Relaxed structures: Al2Au

Films of Al2Au with (111) faces were cut to different thicknesses. Each has the bulk's composition, and bare surfaces. The in-plane lattice was held at the bulk's, and all atoms relaxed.

The (111) surface of Al2Au (Fm-3m), 6.9 Å film, relaxed in PBEsol (VASP):
6
Lattice="4.2443 0 0 -2.1222 3.6757 0 0 0 18.1964" pbc="T T F"
Al 0 2.45 6.62
Au 2.122 1.225 7.337
Al 0 0 8.247
Al 2.122 1.225 9.949
Au 0 0 10.859
Al 0 2.45 11.577

The (111) surface of Al2Au (Fm-3m), 10.4 Å film, relaxed in PBEsol (VASP):
9
Lattice="4.2443 0 0 -2.1222 3.6757 0 0 0 21.6607" pbc="T T F"
Al 0 2.45 6.639
Au 2.122 1.225 7.358
Al 0 0 8.214
Al 2.122 1.225 9.957
Au 0 0 10.83
Al 0 2.45 11.703
Al 0 0 13.447
Au 0 2.45 14.303
Al 2.122 1.225 15.021

The (111) surface of Al2Au (Fm-3m), 13.9 Å film, relaxed in PBEsol (VASP):
12
Lattice="4.2443 0 0 -2.1222 3.6757 0 0 0 25.125" pbc="T T F"
Al 0 2.45 6.695
Au 2.122 1.225 7.379
Al 0 0 8.215
Al 2.122 1.225 9.965
Au 0 0 10.848
Al 0 2.45 11.671
Al 0 0 13.454
Au 0 2.45 14.277
Al 2.122 1.225 15.16
Al 0 2.45 16.91
Au 2.122 1.225 17.746
Al 0 0 18.43

The (111) surface of Al2Au (Fm-3m), 17.3 Å film, relaxed in PBEsol (VASP):
15
Lattice="4.2443 0 0 -2.1222 3.6757 0 0 0 28.5893" pbc="T T F"
Al 0 2.45 6.61
Au 2.122 1.225 7.336
Al 0 0 8.218
Al 2.122 1.225 9.941
Au 0 0 10.841
Al 0 2.45 11.673
Al 0 0 13.433
Au 0 2.45 14.295
Al 2.122 1.225 15.157
Al 0 2.45 16.916
Au 2.122 1.225 17.748
Al 0 0 18.648
Al 2.122 1.225 20.372
Au 0 0 21.253
Al 0 2.45 21.98
